Pb8S2Se3Te3 (Pmm2)

The starting structure is that of Pb4SSe3 (P4/mmm), with half of the Se replaced by Te in one ordered arrangement.

The geometry is from PBE (VASP, 450 eV cutoff) under symmetry constraints. Single-point runs followed with the hybrid HSE06@PBE (GPAW).

Computing times, on virtual CPUs of a shared server
Method | k-points | One run
PBE (VASP) | 6×3×2 | not given
r2SCAN+rVV10 (VASP) | 6×3×2 | not given
HSE06@PBE (GPAW) | 3×2×1 | 2.2 min on 6 CPUs
One run is the wall time to compute the 16-atom cell from scratch, at fixed geometry with those k-points, plus any analysis of its bands, orbitals and charges, which differs between methods.

A machine-learned potential finds that this structure, once disturbed, distorts and gains at least 6 meV per atom. The HSE06@PBE k-mesh misses a band edge, which was reached by a step of 0.15 eV along the PBE bands. Spin-orbit coupling is left out of the properties listed below, though the crystal holds Pb and Te. The formation energy's elemental references include the S8 molecule.

The crystal is orthorhombic (Pmm2). Its primitive cell in extended XYZ format, in Å:
16
Lattice="0 0 -4.4509 0 8.9019 0 12.9215 0 0" pbc="T T T"
S 6.399 6.67 0
S 6.399 2.232 0
Se 12.734 6.67 0
Se 9.546 4.451 -2.225
Se 12.734 2.232 0
Te 9.574 0 -2.225
Te 3.112 0 -2.225
Te 3.104 4.451 -2.225
Pb 9.801 6.577 0
Pb 12.883 0 -2.225
Pb 3.593 6.67 0
Pb 6.476 0 -2.225
Pb 9.801 2.325 0
Pb 12.876 4.451 -2.225
Pb 3.593 2.232 0
Pb 6.59 4.451 -2.225

Band gap (eV): PBE gives 0.57, HSE06@PBE gives 0.76
Formation energy (eV/atom): PBE gives −0.465
Volume per atom (Å³): PBE gives 32.00

In PBE the gap is indirect; the valence edge is mainly Te p and Pb s. The tight-binding model GFN1-xTB disagrees on the volume per atom, giving 27.96 Å³. Local-orbital LDA in the program CP2K disagrees on the volume per atom, giving 28.67 Å³.

The polar vibrations of monochalcogenides of Ge, Sn or Pb are sensitive to the pseudopotential, the basis and, with a narrow gap or none, the k-mesh. Under one functional, two programs can differ on them by tens of cm⁻¹, and even on whether the cell is stable, so a difference between methods needn't come from the functional. At 0 K, local-orbital LDA in the program CP2K finds it unstable, with imaginary vibration at the zone centre (down to 54i cm⁻¹).